Relaxed structures: Pb2STe

Films of Pb2STe with (11-20) faces were cut to different thicknesses. Each has the bulk's composition, and bare surfaces. Indices refer to the conventional cell of the ordered crystal (R-3m). On the cubic axes of the simpler crystal in which S and Te aren't told apart, (11-20) is of the type {110}. The in-plane lattice was held at the bulk's, and all atoms relaxed.

The (11-20) surface of Pb2STe (R-3m), 6.7 Å film, relaxed in r2SCAN (VASP):
12
Lattice="7.6445 -0.0087 0 -2.551 7.2238 0 0 0 17.4412" pbc="T T F"
Te 3.822 -0.004 6.344
Pb 0.887 1.857 6.673
Pb 4.207 5.358 6.673
S -1.275 3.612 6.808
S 0 0 8.721
Pb 5.057 1.649 8.721
Te 2.547 3.608 8.721
Pb 0.036 5.566 8.721
S -1.275 3.612 10.633
Pb 0.887 1.857 10.769
Pb 4.207 5.358 10.769
Te 3.822 -0.004 11.097

The (11-20) surface of Pb2STe (R-3m), 8.9 Å film, relaxed in r2SCAN (VASP):
16
Lattice="7.6445 -0.0087 0 -2.551 7.2238 0 0 0 19.6618" pbc="T T F"
Te 3.822 -0.004 6.355
Pb 1.053 1.819 6.52
Pb 4.04 5.396 6.52
S -1.275 3.612 6.782
S 0 0 8.267
Pb 5.211 1.741 8.449
Pb -0.117 5.474 8.449
Te 2.547 3.608 8.494
Te 3.822 -0.004 11.168
Pb 1.158 1.862 11.213
Pb 3.935 5.353 11.213
S -1.275 3.612 11.395
S 0 0 12.88
Pb 5.316 1.784 13.142
Pb -0.222 5.431 13.142
Te 2.547 3.608 13.307
